Relaxed structures: Ti4Co3Cu

In Ti4Co3Cu, every Co atom was replaced by Ni, Ru or Pt. Each began in the structure of Ti4Co3Cu, and the atoms and the lattice relaxed within its symmetry.

Ti4Ni3Cu (Pmmm), unstable to distortion according to a learned potential, relaxed in PBEsol:
{"group": "Pmmm", "cell": {"a": 3.045, "b": 4.187, "c": 8.352}, "sites": [["Cu", "1h", 0.5, 0.5, 0.5], ["Ni", "1f", 0.5, 0.5, 0], ["Ni", "2s", 0.5, 0, 0.2569], ["Ti", "1a", 0, 0, 0], ["Ti", "1c", 0, 0, 0.5], ["Ti", "2r", 0, 0.5, 0.2431]]}

Ti4Pt3Cu (Pmmm), relaxed in PBEsol:
{"group": "Pmmm", "cell": {"a": 3.853, "b": 3.907, "c": 7.783}, "sites": [["Cu", "1h", 0.5, 0.5, 0.5], ["Pt", "1f", 0.5, 0.5, 0], ["Pt", "2s", 0.5, 0, 0.2575], ["Ti", "1a", 0, 0, 0], ["Ti", "1c", 0, 0, 0.5], ["Ti", "2r", 0, 0.5, 0.252]]}

Ti4Pt3Cu (Pmmm), relaxed in HSE06:
{"group": "Pmmm", "cell": {"a": 3.824, "b": 3.952, "c": 7.909}, "sites": [["Cu", "1h", 0.5, 0.5, 0.5], ["Pt", "1f", 0.5, 0.5, 0], ["Pt", "2s", 0.5, 0, 0.2548], ["Ti", "1a", 0, 0, 0], ["Ti", "1c", 0, 0, 0.5], ["Ti", "2r", 0, 0.5, 0.2505]]}

Ti4Ru3Cu (Pmmm), held on the lattice of Ti4Co3Cu, relaxed in r2SCAN:
{"group": "Pmmm", "cell": {"a": 3.01, "b": 4.265, "c": 8.49}, "sites": [["Cu", "1h", 0.5, 0.5, 0.5], ["Ru", "1f", 0.5, 0.5, 0], ["Ru", "2s", 0.5, 0, 0.252], ["Ti", "1a", 0, 0, 0], ["Ti", "1c", 0, 0, 0.5], ["Ti", "2r", 0, 0.5, 0.2505]]}

Ti4Ru3Cu (Pmmm), held on the lattice of Ti4Co3Cu, relaxed in PBEsol:
{"group": "Pmmm", "cell": {"a": 2.96, "b": 4.193, "c": 8.347}, "sites": [["Cu", "1h", 0.5, 0.5, 0.5], ["Ru", "1f", 0.5, 0.5, 0], ["Ru", "2s", 0.5, 0, 0.2525], ["Ti", "1a", 0, 0, 0], ["Ti", "1c", 0, 0, 0.5], ["Ti", "2r", 0, 0.5, 0.2508]]}
